Relaxed structures: Cr3NiSb4

The amount of As in Cr3NiSb4 was varied, by putting it in place of one Sb atom (next to 6 Cr) in cells of 32 and 8 atoms. In each cell the atoms and the lattice relaxed.

As substituting for Sb (next to 6 Cr) in Cr3NiSb4 (P-3m1), 6.25% As, spin-polarized, relaxed in PBEsol (VASP):
{"group": "P3m1", "cell": {"a": 7.816, "c": 11.128}, "sites": [["As", "1a", 0, 0, 0.3678], ["Cr", "1b", "1/3", "2/3", 0.2432], ["Cr", "1b", "1/3", "2/3", 0.5009], ["Cr", "1b", "1/3", "2/3", 0.7598], ["Cr", "3d", 0.3038, 0.1519, 0.4955], ["Cr", "3d", 0.3156, 0.1578, 0.2469], ["Cr", "3d", 0.3497, 0.1748, 0.7544], ["Ni", "1b", "1/3", "2/3", 0.0003], ["Ni", "3d", 0.3328, 0.1664, 0.0012], ["Sb", "1a", 0, 0, 0.8799], ["Sb", "1c", "2/3", "1/3", 0.1216], ["Sb", "1c", "2/3", "1/3", 0.6064], ["Sb", "3d", 0.1666, 0.3332, 0.1113], ["Sb", "3d", 0.167, 0.334, 0.6333], ["Sb", "3d", 0.501, 0.0019, 0.8906], ["Sb", "3d", 0.5015, 0.003, 0.3734]]}

As substituting for Sb (next to 6 Cr) in Cr3NiSb4 (P-3m1), 25% As, spin-polarized, relaxed in PBEsol (VASP):
8
Lattice="3.831 0 0 -1.9155 3.3178 0 0 0 11.162" pbc="T T T"
Ni 0 0 0.037
Sb 1.916 1.106 1.322
Cr 0 0 2.836
As 0 2.212 4.152
Cr 0 0 5.457
Sb 1.916 1.106 6.941
Cr 0 0 8.41
Sb 0 2.212 9.913
